Relaxed structures: MgV2O6

In MgV2O6, a fraction x of the V atoms was replaced by Ta. Every composition used one cell of 9 atoms with 2 of these sites, and the atoms and the lattice relaxed.

MgV2O6 (C2/m), relaxed in rSCAN (VASP) (doubtful: this method may have relaxed the cell to another structure than the given one):
{"group": "C2/m", "cell": {"a": 9.646, "b": 3.478, "c": 6.942, "beta": 99.66}, "sites": [["Mg", "2a", 0, 0, 0], ["O", "4i", 0.0955, 0, 0.7643], ["O", "4i", 0.124, 0.5, 0.1146], ["O", "4i", 0.2285, 0, 0.3914], ["V", "4i", 0.2474, 0, 0.6892]]}

MgV2O6 (C2/m), relaxed in mBEEF (VASP) (doubtful: this method may have relaxed the cell to another structure than the given one):
{"group": "C2/m", "cell": {"a": 9.996, "b": 3.499, "c": 6.953, "beta": 97.31}, "sites": [["Mg", "2a", 0, 0, 0], ["O", "4i", 0.1073, 0.5, 0.1361], ["O", "4i", 0.1221, 0, 0.7896], ["O", "4i", 0.2204, 0, 0.3947], ["V", "4i", 0.2393, 0.5, 0.3117]]}

MgTaVO6 (Cm), relaxed in PBEsol (VASP):
{"group": "Cm", "cell": {"a": 9.52, "b": 3.639, "c": 6.655, "beta": 114.81}, "sites": [["Mg", "2a", 0.4907, 0.5, 0.9977], ["O", "2a", 0.0163, 0, 0.7148], ["O", "2a", 0.164, 0.5, 0.1139], ["O", "2a", 0.1934, 0.5, 0.5511], ["O", "2a", 0.3071, 0, 0.4255], ["O", "2a", 0.3543, 0, 0.9053], ["O", "2a", 0.4755, 0.5, 0.2966], ["Ta", "2a", 0.182, 0, 0.6398], ["V", "2a", 0.3168, 0.5, 0.3553]]}

MgTaVO6 (Cm), relaxed in rSCAN (VASP):
{"group": "Cm", "cell": {"a": 9.508, "b": 3.633, "c": 6.64, "beta": 114.53}, "sites": [["Mg", "2a", 0.491, 0.5, 0.9982], ["O", "2a", 0.0165, 0, 0.7162], ["O", "2a", 0.1636, 0.5, 0.1126], ["O", "2a", 0.1937, 0.5, 0.5521], ["O", "2a", 0.3072, 0, 0.4244], ["O", "2a", 0.354, 0, 0.906], ["O", "2a", 0.4752, 0.5, 0.2954], ["Ta", "2a", 0.1825, 0, 0.642], ["V", "2a", 0.3162, 0.5, 0.3531]]}

MgTaVO6 (Cm), relaxed in mBEEF (VASP):
{"group": "Cm", "cell": {"a": 9.556, "b": 3.614, "c": 6.732, "beta": 113.59}, "sites": [["Mg", "2a", 0.4916, 0.5, 0.9991], ["O", "2a", 0.0251, 0, 0.725], ["O", "2a", 0.1608, 0.5, 0.1158], ["O", "2a", 0.1946, 0.5, 0.5521], ["O", "2a", 0.3074, 0, 0.4231], ["O", "2a", 0.3531, 0, 0.9], ["O", "2a", 0.4695, 0.5, 0.2906], ["Ta", "2a", 0.1856, 0, 0.6463], ["V", "2a", 0.3122, 0.5, 0.348]]}

MgTaVO6 (Cm), relaxed in PBEsol+U (SIESTA):
{"group": "Cm", "cell": {"a": 9.539, "b": 3.653, "c": 6.67, "beta": 115.15}, "sites": [["Mg", "2a", 0.4939, 0.5, 0.9995], ["O", "2a", 0.014, 0, 0.7094], ["O", "2a", 0.1633, 0.5, 0.1127], ["O", "2a", 0.1941, 0.5, 0.5527], ["O", "2a", 0.3058, 0, 0.4254], ["O", "2a", 0.3527, 0, 0.9055], ["O", "2a", 0.4769, 0.5, 0.2981], ["Ta", "2a", 0.1815, 0, 0.639], ["V", "2a", 0.3178, 0.5, 0.3576]]}

MgTa2O6 (C2/m), unstable to distortion according to a learned potential, relaxed in rSCAN (VASP):
{"group": "C2/m", "cell": {"a": 9.83, "b": 3.754, "c": 6.645, "beta": 115.41}, "sites": [["Mg", "2a", 0, 0, 0], ["O", "4i", 0.0135, 0, 0.7063], ["O", "4i", 0.1519, 0.5, 0.0936], ["O", "4i", 0.1976, 0.5, 0.5685], ["Ta", "4i", 0.181, 0, 0.6428]]}
